Relaxed structures: Ti3W3Ir2

The amount of Ta in Ti3W3Ir2 was varied, by putting it in place of one W atom (site 1 of 2) in cells of 32 and 16 atoms. In each cell the atoms and the lattice relaxed.

Ti3W3Ir2 (Pmm2), relaxed in PBEsol (Quantum ESPRESSO):
{"group": "Pmm2", "cell": {"a": 4.892, "b": 5.016, "c": 4.943}, "sites": [["Ir", "1a", 0, 0, 0.0002], ["Ir", "1d", 0.5, 0.5, 0.4948], ["Ti", "1b", 0, 0.5, 0.2534], ["Ti", "2e", 0.2515, 0, 0.4973], ["W", "1b", 0, 0.5, 0.7564], ["W", "2h", 0.5, 0.2494, 0.0003]]}

Ta substituting for W (site 1 of 2) in Ti3W3Ir2 (Pmm2), 8.33% Ta, relaxed in r2SCAN (VASP):
{"group": "Imm2", "cell": {"a": 9.894, "b": 10.084, "c": 9.968}, "sites": [["Ir", "4c", 0.2495, 0, 0.7519], ["Ir", "4c", 0.2496, 0, 0.2522], ["Ir", "4d", 0, 0.2497, 0.0003], ["Ir", "4d", 0, 0.2497, 0.5003], ["Ta", "2b", 0, 0.5, 0.6218], ["Ti", "2a", 0, 0, 0.3732], ["Ti", "2a", 0, 0, 0.8733], ["Ti", "2b", 0, 0.5, 0.3704], ["Ti", "2b", 0, 0.5, 0.878], ["Ti", "8e", 0.1258, 0.2502, 0.2511], ["Ti", "8e", 0.1263, 0.2493, 0.7519], ["W", "2a", 0, 0, 0.1223], ["W", "2a", 0, 0, 0.6216], ["W", "2b", 0, 0.5, 0.1229], ["W", "8e", 0.2487, 0.1253, 0.9993], ["W", "8e", 0.2498, 0.1252, 0.4996]]}

Ta substituting for W (site 1 of 2) in Ti3W3Ir2 (Pmm2), 8.33% Ta, relaxed in PBEsol (Quantum ESPRESSO):
{"group": "Imm2", "cell": {"a": 9.804, "b": 10.04, "c": 9.9}, "sites": [["Ir", "4c", 0.2495, 0, 0.752], ["Ir", "4c", 0.2496, 0, 0.2523], ["Ir", "4d", 0, 0.2497, 0.5001], ["Ir", "4d", 0, 0.2498, 0.0001], ["Ta", "2b", 0, 0.5, 0.6219], ["Ti", "2a", 0, 0, 0.3733], ["Ti", "2a", 0, 0, 0.8734], ["Ti", "2b", 0, 0.5, 0.3708], ["Ti", "2b", 0, 0.5, 0.8778], ["Ti", "8e", 0.1258, 0.2501, 0.2511], ["Ti", "8e", 0.1262, 0.2492, 0.7517], ["W", "2a", 0, 0, 0.1221], ["W", "2a", 0, 0, 0.6216], ["W", "2b", 0, 0.5, 0.1227], ["W", "8e", 0.2487, 0.1253, 0.9994], ["W", "8e", 0.2499, 0.1252, 0.4996]]}

Ta substituting for W (site 1 of 2) in Ti3W3Ir2 (Pmm2), 16.7% Ta, relaxed in r2SCAN (VASP):
{"group": "Fmm2", "cell": {"a": 9.915, "b": 10.087, "c": 9.989}, "sites": [["Ir", "8c", 0, 0.2496, 0.7508], ["Ir", "8d", 0.2494, 0, 0.0013], ["Ta", "4a", 0, 0, 0.3721], ["Ti", "4a", 0, 0, 0.1207], ["Ti", "4a", 0, 0, 0.628], ["Ti", "16e", 0.1263, 0.2499, 0.0016], ["W", "4a", 0, 0, 0.8731], ["W", "16e", 0.2493, 0.1252, 0.7489]]}

Ta substituting for W (site 1 of 2) in Ti3W3Ir2 (Pmm2), 16.7% Ta, relaxed in PBEsol (Quantum ESPRESSO):
{"group": "Fmm2", "cell": {"a": 9.822, "b": 10.045, "c": 9.918}, "sites": [["Ir", "8c", 0, 0.2497, 0.7505], ["Ir", "8d", 0.2495, 0, 0.0016], ["Ta", "4a", 0, 0, 0.3721], ["Ti", "4a", 0, 0, 0.121], ["Ti", "4a", 0, 0, 0.6276], ["Ti", "16e", 0.1263, 0.2495, 0.0016], ["W", "4a", 0, 0, 0.8727], ["W", "16e", 0.2492, 0.1252, 0.749]]}
